Relaxed structures: Al2PSb

In Al2PSb, every Sb atom was replaced by As or Bi. Each began in the structure of Al2PSb, and the atoms and the lattice relaxed within its symmetry.

Al2PBi (R3m), held on the lattice of Al2PSb, relaxed in PBEsol (VASP):
{"group": "R3m", "cell": {"a": 4.106, "c": 20.243}, "sites": [["Al", "3a", 0, 0, 0.0107], ["Al", "3a", 0, 0, 0.4901], ["Bi", "3a", 0, 0, 0.6226], ["P", "3a", 0, 0, 0.1265]]}
